Relaxed structures: Ag3Al5

In Ag3Al5, every Al atom was replaced by Cu, In or Sn. Each began in the structure of Ag3Al5, and the atoms and the lattice relaxed within its symmetry.

Ag3Al5 (Cm), relaxed in HISS:
{"group": "Cm", "cell": {"a": 18.008, "b": 2.887, "c": 5.116, "beta": 95.81}, "sites": [["Ag", "2a", 0.0002, 0, 0.0057], ["Ag", "2a", 0.132, 0, 0.3798], ["Ag", "2a", 0.4974, 0, 0.5085], ["Al", "2a", 0.1252, 0.5, 0.8718], ["Al", "2a", 0.2529, 0, 0.7557], ["Al", "2a", 0.253, 0.5, 0.2508], ["Al", "2a", 0.3758, 0.5, 0.6318], ["Al", "2a", 0.3767, 0, 0.1332]]}

Ag3Cu5 (Cm), relaxed in PBEsol:
{"group": "Cm", "cell": {"a": 17.194, "b": 2.711, "c": 4.647, "beta": 94.05}, "sites": [["Ag", "2a", 0.0017, 0, 0.9956], ["Ag", "2a", 0.1338, 0, 0.3898], ["Ag", "2a", 0.4931, 0, 0.497], ["Cu", "2a", 0.136, 0.5, 0.8892], ["Cu", "2a", 0.2538, 0, 0.7681], ["Cu", "2a", 0.2577, 0.5, 0.25], ["Cu", "2a", 0.3667, 0.5, 0.6295], ["Cu", "2a", 0.3704, 0, 0.118]]}

Ag3Cu5 (Cm), relaxed in HISS:
{"group": "Cm", "cell": {"a": 17.483, "b": 2.789, "c": 4.72, "beta": 93.84}, "sites": [["Ag", "2a", 0.0016, 0, 0.9968], ["Ag", "2a", 0.1337, 0, 0.3881], ["Ag", "2a", 0.4936, 0, 0.4984], ["Cu", "2a", 0.1353, 0.5, 0.8873], ["Cu", "2a", 0.2537, 0, 0.7678], ["Cu", "2a", 0.2576, 0.5, 0.2493], ["Cu", "2a", 0.3671, 0.5, 0.6306], ["Cu", "2a", 0.3708, 0, 0.1189]]}

Ag3Cu5 (Cm), relaxed in HSE06:
{"group": "Cm", "cell": {"a": 17.483, "b": 2.786, "c": 4.725, "beta": 93.98}, "sites": [["Ag", "2a", 0.0014, 0, 0.997], ["Ag", "2a", 0.1338, 0, 0.3879], ["Ag", "2a", 0.4936, 0, 0.4986], ["Cu", "2a", 0.1353, 0.5, 0.8871], ["Cu", "2a", 0.2538, 0, 0.7678], ["Cu", "2a", 0.2576, 0.5, 0.2491], ["Cu", "2a", 0.3671, 0.5, 0.6305], ["Cu", "2a", 0.3707, 0, 0.1192]]}

Ag3In5 (Cm), relaxed in PBEsol:
{"group": "Cm", "cell": {"a": 18.427, "b": 3.264, "c": 5.777, "beta": 95.81}, "sites": [["Ag", "2a", 0.0029, 0, 0.0448], ["Ag", "2a", 0.0052, 0.5, 0.4708], ["Ag", "2a", 0.1257, 0, 0.3896], ["In", "2a", 0.1123, 0.5, 0.8627], ["In", "2a", 0.2435, 0.5, 0.2501], ["In", "2a", 0.2514, 0, 0.7408], ["In", "2a", 0.3793, 0, 0.1359], ["In", "2a", 0.3931, 0.5, 0.6425]]}

Ag3In5 (Cm), relaxed in HISS:
{"group": "Cm", "cell": {"a": 18.852, "b": 3.256, "c": 5.856, "beta": 95.75}, "sites": [["Ag", "2a", 0.0027, 0, 0.0342], ["Ag", "2a", 0.0048, 0.5, 0.483], ["Ag", "2a", 0.125, 0, 0.3826], ["In", "2a", 0.1156, 0.5, 0.8634], ["In", "2a", 0.2445, 0.5, 0.2496], ["In", "2a", 0.2501, 0, 0.7407], ["In", "2a", 0.381, 0, 0.1429], ["In", "2a", 0.3896, 0.5, 0.6409]]}

Ag3In5 (Cm), relaxed in HSE06:
{"group": "Cm", "cell": {"a": 18.774, "b": 3.289, "c": 5.914, "beta": 95.68}, "sites": [["Ag", "2a", 0.0031, 0, 0.0405], ["Ag", "2a", 0.005, 0.5, 0.4759], ["Ag", "2a", 0.1253, 0, 0.3866], ["In", "2a", 0.1141, 0.5, 0.8612], ["In", "2a", 0.2436, 0.5, 0.2483], ["In", "2a", 0.2504, 0, 0.7396], ["In", "2a", 0.3804, 0, 0.1419], ["In", "2a", 0.3915, 0.5, 0.6433]]}

Ag3Sn5 (Cm), relaxed in PBEsol:
{"group": "Cm", "cell": {"a": 17.779, "b": 3.272, "c": 6.387, "beta": 90.82}, "sites": [["Ag", "2a", 0.0175, 0, 0.0977], ["Ag", "2a", 0.1316, 0, 0.4317], ["Ag", "2a", 0.4983, 0, 0.4458], ["Sn", "2a", 0.0946, 0.5, 0.8042], ["Sn", "2a", 0.2175, 0.5, 0.1507], ["Sn", "2a", 0.2628, 0, 0.713], ["Sn", "2a", 0.3737, 0, 0.1625], ["Sn", "2a", 0.4173, 0.5, 0.7315]]}

Ag3Sn5 (Cm), relaxed in HISS:
{"group": "Cm", "cell": {"a": 17.667, "b": 3.326, "c": 6.535, "beta": 90.42}, "sites": [["Ag", "2a", 0.006, 0.5, 0.5534], ["Ag", "2a", 0.3657, 0.5, 0.567], ["Ag", "2a", 0.4803, 0.5, 0.9021], ["Sn", "2a", 0.086, 0, 0.2617], ["Sn", "2a", 0.1271, 0.5, 0.8529], ["Sn", "2a", 0.2371, 0.5, 0.2692], ["Sn", "2a", 0.2797, 0, 0.8561], ["Sn", "2a", 0.4048, 0, 0.2004]]}

Ag3Sn5 (Cm), relaxed in HSE06:
{"group": "Cm", "cell": {"a": 17.788, "b": 3.342, "c": 6.491, "beta": 90.56}, "sites": [["Ag", "2a", 0.0181, 0, 0.0964], ["Ag", "2a", 0.1334, 0, 0.4319], ["Ag", "2a", 0.4955, 0, 0.4465], ["Sn", "2a", 0.0958, 0.5, 0.8028], ["Sn", "2a", 0.221, 0.5, 0.1478], ["Sn", "2a", 0.2631, 0, 0.7269], ["Sn", "2a", 0.3726, 0, 0.151], ["Sn", "2a", 0.4139, 0.5, 0.7339]]}

Ag3Cu5 (Cm), held on the lattice of Ag3Al5, relaxed in r2SCAN:
{"group": "Cm", "cell": {"a": 17.906, "b": 2.923, "c": 5.017, "beta": 95.38}, "sites": [["Ag", "2a", 0.0105, 0.5, 0.5016], ["Ag", "2a", 0.3625, 0.5, 0.6117], ["Ag", "2a", 0.4983, 0.5, 0.0025], ["Cu", "2a", 0.13, 0.5, 0.8935], ["Cu", "2a", 0.1378, 0, 0.3577], ["Cu", "2a", 0.2396, 0, 0.7698], ["Cu", "2a", 0.247, 0.5, 0.2156], ["Cu", "2a", 0.3611, 0, 0.1105]]}

Ag3Cu5 (Cm), held on the lattice of Ag3Al5, relaxed in PBEsol:
{"group": "Cm", "cell": {"a": 17.744, "b": 2.929, "c": 5.014, "beta": 95.37}, "sites": [["Ag", "2a", 0.0008, 0, 0.999], ["Ag", "2a", 0.1368, 0, 0.3858], ["Ag", "2a", 0.4919, 0, 0.5013], ["Cu", "2a", 0.137, 0.5, 0.886], ["Cu", "2a", 0.2531, 0, 0.7826], ["Cu", "2a", 0.2594, 0.5, 0.2307], ["Cu", "2a", 0.3639, 0.5, 0.6403], ["Cu", "2a", 0.3705, 0, 0.1116]]}

Ag3Cu5 (Cm), held on the lattice of Ag3Al5, relaxed in HISS:
{"group": "Cm", "cell": {"a": 17.998, "b": 2.888, "c": 5.119, "beta": 95.81}, "sites": [["Ag", "2a", 0.0008, 0, 0.9987], ["Ag", "2a", 0.1357, 0, 0.3877], ["Ag", "2a", 0.4934, 0, 0.5008], ["Cu", "2a", 0.1356, 0.5, 0.8863], ["Cu", "2a", 0.2534, 0, 0.7801], ["Cu", "2a", 0.2582, 0.5, 0.2344], ["Cu", "2a", 0.3654, 0.5, 0.6347], ["Cu", "2a", 0.3708, 0, 0.1145]]}

Ag3Cu5 (Cm), held on the lattice of Ag3Al5, relaxed in HSE06:
{"group": "Cm", "cell": {"a": 17.998, "b": 2.896, "c": 5.137, "beta": 95.82}, "sites": [["Ag", "2a", 0.0009, 0, 0.9985], ["Ag", "2a", 0.136, 0, 0.3882], ["Ag", "2a", 0.493, 0, 0.5006], ["Cu", "2a", 0.1359, 0.5, 0.8866], ["Cu", "2a", 0.2534, 0, 0.7814], ["Cu", "2a", 0.2584, 0.5, 0.233], ["Cu", "2a", 0.365, 0.5, 0.6354], ["Cu", "2a", 0.3707, 0, 0.1135]]}
